Relaxed structures: C36H30N4

Hydrostatic pressure was applied to C36H30N4. The atoms and the lattice relaxed at each pressure.

C36H30N4 (P-1), relaxed in rVV10 (our DFT code) (doubtful):
{"group": "P-1", "cell": {"a": 6.82, "b": 9.381, "c": 10.629, "alpha": 96.41, "beta": 97.35, "gamma": 94.6}, "sites": [["C", "2i", 0.0091, 0.7982, 0.9486], ["C", "2i", 0.0201, 0.4399, 0.6162], ["C", "2i", 0.0714, 0.6462, 0.5001], ["C", "2i", 0.0889, 0.5805, 0.6166], ["C", "2i", 0.125, 0.857, 0.3853], ["C", "2i", 0.1428, 0.7906, 0.4995], ["C", "2i", 0.2085, 0.2643, 0.0533], ["C", "2i", 0.2138, 0.3649, 0.9488], ["C", "2i", 0.2385, 0.8781, 0.6117], ["C", "2i", 0.2899, 0.3411, 0.187], ["C", "2i", 0.2984, 0.2604, 0.2912], ["C", "2i", 0.3389, 0.1408, 0.0214], ["C", "2i", 0.3603, 0.4873, 0.2103], ["C", "2i", 0.3799, 0.3208, 0.4157], ["C", "2i", 0.392, 0.2383, 0.5219], ["C", "2i", 0.4458, 0.5533, 0.3334], ["C", "2i", 0.4567, 0.4688, 0.4376], ["C", "2i", 0.475, 0.2985, 0.6426], ["H", "2i", 0.0221, 0.8751, 0.8788], ["H", "2i", 0.0343, 0.3912, 0.7047], ["H", "2i", 0.0678, 0.8543, 0.0439], ["H", "2i", 0.1037, 0.7114, 0.9267], ["H", "2i", 0.1165, 0.4521, 0.9608], ["H", "2i", 0.159, 0.6446, 0.7052], ["H", "2i", 0.1627, 0.3006, 0.8559], ["H", "2i", 0.2432, 0.1466, 0.2759], ["H", "2i", 0.2859, 0.0841, 0.9255], ["H", "2i", 0.3341, 0.1252, 0.5049], ["H", "2i", 0.3379, 0.062, 0.0903], ["H", "2i", 0.3518, 0.5542, 0.1327], ["H", "2i", 0.3645, 0.4141, 0.9458], ["H", "2i", 0.4823, 0.2327, 0.7213], ["H", "2i", 0.4943, 0.1839, 0.0232], ["N", "2i", 0.1106, 0.9118, 0.2915], ["N", "2i", 0.3203, 0.9509, 0.7027]]}

C36H30N4 (P-1), relaxed in PBEsol+D3(BJ) (VASP):
{"group": "P-1", "cell": {"a": 6.648, "b": 9.297, "c": 10.504, "alpha": 96.37, "beta": 96.76, "gamma": 94.51}, "sites": [["C", "2i", 0.0155, 0.7977, 0.9494], ["C", "2i", 0.0185, 0.4399, 0.6173], ["C", "2i", 0.0738, 0.6459, 0.4994], ["C", "2i", 0.0901, 0.581, 0.6171], ["C", "2i", 0.13, 0.8567, 0.3829], ["C", "2i", 0.1479, 0.7907, 0.498], ["C", "2i", 0.2053, 0.2654, 0.0522], ["C", "2i", 0.212, 0.3661, 0.9476], ["C", "2i", 0.2434, 0.8784, 0.6107], ["C", "2i", 0.2857, 0.3421, 0.186], ["C", "2i", 0.2926, 0.2605, 0.2907], ["C", "2i", 0.3391, 0.1421, 0.0208], ["C", "2i", 0.3574, 0.4887, 0.2091], ["C", "2i", 0.376, 0.3208, 0.4157], ["C", "2i", 0.3879, 0.2376, 0.5223], ["C", "2i", 0.4448, 0.5544, 0.3326], ["C", "2i", 0.4555, 0.4691, 0.4374], ["C", "2i", 0.4732, 0.2973, 0.6435], ["H", "2i", 0.0291, 0.8757, 0.8785], ["H", "2i", 0.0314, 0.3901, 0.7071], ["H", "2i", 0.0737, 0.8549, 0.046], ["H", "2i", 0.1112, 0.4543, 0.9593], ["H", "2i", 0.1144, 0.7104, 0.9276], ["H", "2i", 0.1616, 0.3008, 0.8535], ["H", "2i", 0.162, 0.6464, 0.7063], ["H", "2i", 0.2351, 0.1452, 0.2753], ["H", "2i", 0.2864, 0.0841, 0.9238], ["H", "2i", 0.3272, 0.1233, 0.5051], ["H", "2i", 0.3376, 0.0628, 0.0912], ["H", "2i", 0.3485, 0.5564, 0.1301], ["H", "2i", 0.3671, 0.4162, 0.9443], ["H", "2i", 0.4803, 0.2302, 0.7231], ["H", "2i", 0.4989, 0.1857, 0.0223], ["N", "2i", 0.1146, 0.9122, 0.288], ["N", "2i", 0.3247, 0.9517, 0.703]]}

C36H30N4 (P-1), at 2 GPa, relaxed in rVV10 (our DFT code):
{"group": "P-1", "cell": {"a": 6.434, "b": 9.087, "c": 10.333, "alpha": 95.22, "beta": 97.17, "gamma": 93.79}, "sites": [["C", "2i", 0.0188, 0.4328, 0.6173], ["C", "2i", 0.0296, 0.7977, 0.9564], ["C", "2i", 0.0737, 0.6501, 0.5033], ["C", "2i", 0.0913, 0.5775, 0.6213], ["C", "2i", 0.1258, 0.8682, 0.386], ["C", "2i", 0.1461, 0.7991, 0.504], ["C", "2i", 0.199, 0.2673, 0.0453], ["C", "2i", 0.2052, 0.3698, 0.9359], ["C", "2i", 0.2473, 0.8836, 0.6192], ["C", "2i", 0.2805, 0.3455, 0.1808], ["C", "2i", 0.2898, 0.26, 0.2877], ["C", "2i", 0.343, 0.1418, 0.0166], ["C", "2i", 0.3516, 0.4953, 0.2035], ["C", "2i", 0.3747, 0.3188, 0.4148], ["C", "2i", 0.3874, 0.2312, 0.5237], ["C", "2i", 0.4423, 0.5596, 0.3292], ["C", "2i", 0.4549, 0.4699, 0.4362], ["C", "2i", 0.4743, 0.2893, 0.6472], ["H", "2i", 0.0306, 0.3777, 0.7063], ["H", "2i", 0.0412, 0.8793, 0.8852], ["H", "2i", 0.0876, 0.4519, 0.9376], ["H", "2i", 0.0902, 0.8526, 0.0541], ["H", "2i", 0.1323, 0.7093, 0.9332], ["H", "2i", 0.1634, 0.639, 0.7131], ["H", "2i", 0.1734, 0.3, 0.8425], ["H", "2i", 0.2326, 0.1436, 0.272], ["H", "2i", 0.29, 0.0823, 0.9197], ["H", "2i", 0.3262, 0.1158, 0.506], ["H", "2i", 0.3388, 0.5666, 0.124], ["H", "2i", 0.3465, 0.0619, 0.0899], ["H", "2i", 0.36, 0.4293, 0.9389], ["H", "2i", 0.4823, 0.2194, 0.7278], ["H", "2i", 0.4944, 0.8118, 0.9829], ["N", "2i", 0.1069, 0.9202, 0.2864], ["N", "2i", 0.3362, 0.9516, 0.7135]]}

C36H30N4 (P-1), at 2 GPa, relaxed in PBEsol+D3(BJ) (VASP):
{"group": "P-1", "cell": {"a": 6.268, "b": 8.977, "c": 10.205, "alpha": 95.28, "beta": 96.61, "gamma": 93.22}, "sites": [["C", "2i", 0.0175, 0.432, 0.6182], ["C", "2i", 0.0379, 0.7952, 0.9574], ["C", "2i", 0.0766, 0.6499, 0.5031], ["C", "2i", 0.0927, 0.5774, 0.6223], ["C", "2i", 0.1299, 0.8683, 0.3842], ["C", "2i", 0.1512, 0.7994, 0.5033], ["C", "2i", 0.1943, 0.2681, 0.044], ["C", "2i", 0.2036, 0.3701, 0.934], ["C", "2i", 0.2526, 0.884, 0.6189], ["C", "2i", 0.2755, 0.3464, 0.1795], ["C", "2i", 0.2826, 0.2604, 0.2874], ["C", "2i", 0.3408, 0.1406, 0.0164], ["C", "2i", 0.3486, 0.4967, 0.2018], ["C", "2i", 0.3703, 0.3189, 0.415], ["C", "2i", 0.3827, 0.2304, 0.5244], ["C", "2i", 0.4414, 0.5608, 0.3281], ["C", "2i", 0.4534, 0.4702, 0.4359], ["C", "2i", 0.4723, 0.2879, 0.6486], ["H", "2i", 0.0279, 0.3753, 0.7083], ["H", "2i", 0.0513, 0.8773, 0.8844], ["H", "2i", 0.082, 0.4543, 0.9342], ["H", "2i", 0.0976, 0.8519, 0.0563], ["H", "2i", 0.1444, 0.7046, 0.935], ["H", "2i", 0.167, 0.6396, 0.7151], ["H", "2i", 0.1742, 0.2983, 0.8396], ["H", "2i", 0.222, 0.1425, 0.2715], ["H", "2i", 0.2883, 0.0798, 0.9183], ["H", "2i", 0.3193, 0.1135, 0.5065], ["H", "2i", 0.3358, 0.5688, 0.1208], ["H", "2i", 0.3425, 0.0603, 0.0917], ["H", "2i", 0.363, 0.4294, 0.937], ["H", "2i", 0.4802, 0.2162, 0.7301], ["H", "2i", 0.4914, 0.8144, 0.983], ["N", "2i", 0.1094, 0.9213, 0.2834], ["N", "2i", 0.3419, 0.9525, 0.7145]]}

C36H30N4 (P-1), at 2 GPa, relaxed in r2SCAN+D3(BJ) (our DFT code):
{"group": "P-1", "cell": {"a": 6.413, "b": 9.086, "c": 10.273, "alpha": 95.18, "beta": 97.1, "gamma": 93.52}, "sites": [["C", "2i", 0.0195, 0.4327, 0.6172], ["C", "2i", 0.0296, 0.7965, 0.9543], ["C", "2i", 0.0742, 0.6486, 0.5034], ["C", "2i", 0.0921, 0.5761, 0.6213], ["C", "2i", 0.1249, 0.8659, 0.3867], ["C", "2i", 0.1463, 0.7962, 0.5042], ["C", "2i", 0.1982, 0.2665, 0.0473], ["C", "2i", 0.2054, 0.367, 0.9369], ["C", "2i", 0.248, 0.8803, 0.6188], ["C", "2i", 0.2794, 0.345, 0.1821], ["C", "2i", 0.2887, 0.2611, 0.2898], ["C", "2i", 0.3402, 0.1403, 0.0195], ["C", "2i", 0.3502, 0.4937, 0.2037], ["C", "2i", 0.3744, 0.32, 0.4163], ["C", "2i", 0.3883, 0.2334, 0.5256], ["C", "2i", 0.4409, 0.5582, 0.3289], ["C", "2i", 0.4543, 0.4699, 0.4365], ["C", "2i", 0.4763, 0.2916, 0.6484], ["H", "2i", 0.0312, 0.3774, 0.7058], ["H", "2i", 0.042, 0.876, 0.8819], ["H", "2i", 0.0886, 0.8525, 0.0513], ["H", "2i", 0.0886, 0.4493, 0.9378], ["H", "2i", 0.1316, 0.7077, 0.9331], ["H", "2i", 0.1649, 0.6366, 0.7128], ["H", "2i", 0.1733, 0.2964, 0.8444], ["H", "2i", 0.2314, 0.1457, 0.275], ["H", "2i", 0.2865, 0.0813, 0.923], ["H", "2i", 0.3282, 0.1187, 0.5086], ["H", "2i", 0.3373, 0.5637, 0.1237], ["H", "2i", 0.3417, 0.0615, 0.0932], ["H", "2i", 0.3599, 0.4247, 0.9394], ["H", "2i", 0.4859, 0.2227, 0.7294], ["H", "2i", 0.4973, 0.8158, 0.9802], ["N", "2i", 0.1056, 0.9193, 0.2881], ["N", "2i", 0.337, 0.9492, 0.7115]]}

C36H30N4 (P-1), at 2 GPa, relaxed in HSE06+D3(BJ) (our DFT code):
{"group": "P-1", "cell": {"a": 6.429, "b": 9.112, "c": 10.281, "alpha": 95.31, "beta": 97.21, "gamma": 93.92}, "sites": [["C", "2i", 0.0194, 0.434, 0.6175], ["C", "2i", 0.0289, 0.7953, 0.9551], ["C", "2i", 0.0753, 0.6481, 0.5031], ["C", "2i", 0.0927, 0.5762, 0.6213], ["C", "2i", 0.1278, 0.8636, 0.3863], ["C", "2i", 0.1479, 0.7939, 0.5038], ["C", "2i", 0.1981, 0.2679, 0.0473], ["C", "2i", 0.2061, 0.3685, 0.9382], ["C", "2i", 0.2479, 0.8794, 0.6189], ["C", "2i", 0.279, 0.3457, 0.1824], ["C", "2i", 0.2869, 0.2621, 0.2894], ["C", "2i", 0.339, 0.1431, 0.0194], ["C", "2i", 0.3516, 0.4937, 0.2046], ["C", "2i", 0.3727, 0.3208, 0.4157], ["C", "2i", 0.3856, 0.2345, 0.5248], ["C", "2i", 0.4419, 0.5577, 0.3296], ["C", "2i", 0.454, 0.47, 0.4364], ["C", "2i", 0.4738, 0.2923, 0.6472], ["H", "2i", 0.031, 0.3794, 0.7062], ["H", "2i", 0.0424, 0.8746, 0.8831], ["H", "2i", 0.088, 0.8513, 0.0522], ["H", "2i", 0.0905, 0.4505, 0.9397], ["H", "2i", 0.1303, 0.7072, 0.9338], ["H", "2i", 0.1661, 0.6371, 0.7126], ["H", "2i", 0.1736, 0.299, 0.845], ["H", "2i", 0.2287, 0.1469, 0.2742], ["H", "2i", 0.2857, 0.0839, 0.9229], ["H", "2i", 0.3242, 0.1201, 0.5077], ["H", "2i", 0.3405, 0.5633, 0.1247], ["H", "2i", 0.3405, 0.0644, 0.0928], ["H", "2i", 0.3608, 0.4261, 0.9411], ["H", "2i", 0.4824, 0.2235, 0.7278], ["H", "2i", 0.4988, 0.8124, 0.9799], ["N", "2i", 0.1097, 0.918, 0.2892], ["N", "2i", 0.3337, 0.9496, 0.7114]]}

C36H30N4 (P-1), at 2 GPa, relaxed in LDA (CP2K):
{"group": "P-1", "cell": {"a": 6.252, "b": 8.906, "c": 10.156, "alpha": 95.63, "beta": 96.52, "gamma": 93.06}, "sites": [["C", "2i", 0.0173, 0.4326, 0.6181], ["C", "2i", 0.0355, 0.7978, 0.9575], ["C", "2i", 0.0765, 0.6502, 0.5029], ["C", "2i", 0.0923, 0.5784, 0.622], ["C", "2i", 0.13, 0.8684, 0.3843], ["C", "2i", 0.1514, 0.8002, 0.5031], ["C", "2i", 0.1956, 0.2663, 0.0438], ["C", "2i", 0.2034, 0.3684, 0.9339], ["C", "2i", 0.2533, 0.8852, 0.6184], ["C", "2i", 0.2762, 0.3453, 0.1793], ["C", "2i", 0.283, 0.2596, 0.2869], ["C", "2i", 0.3429, 0.1389, 0.0159], ["C", "2i", 0.3493, 0.4959, 0.2021], ["C", "2i", 0.3704, 0.3186, 0.4146], ["C", "2i", 0.3824, 0.2303, 0.5236], ["C", "2i", 0.4418, 0.5604, 0.3285], ["C", "2i", 0.4536, 0.4701, 0.4359], ["C", "2i", 0.4719, 0.2881, 0.6479], ["H", "2i", 0.0281, 0.3763, 0.7087], ["H", "2i", 0.0491, 0.8802, 0.8845], ["H", "2i", 0.0823, 0.4537, 0.9352], ["H", "2i", 0.0949, 0.8557, 0.0567], ["H", "2i", 0.1435, 0.7072, 0.935], ["H", "2i", 0.1667, 0.6415, 0.715], ["H", "2i", 0.1724, 0.2962, 0.8388], ["H", "2i", 0.2221, 0.1409, 0.2708], ["H", "2i", 0.2914, 0.0766, 0.9174], ["H", "2i", 0.3186, 0.1128, 0.5055], ["H", "2i", 0.3368, 0.5678, 0.1207], ["H", "2i", 0.3461, 0.0582, 0.0912], ["H", "2i", 0.3626, 0.4277, 0.9357], ["H", "2i", 0.4794, 0.2159, 0.7293], ["H", "2i", 0.4894, 0.8162, 0.9838], ["N", "2i", 0.109, 0.9217, 0.2837], ["N", "2i", 0.343, 0.9543, 0.7139]]}
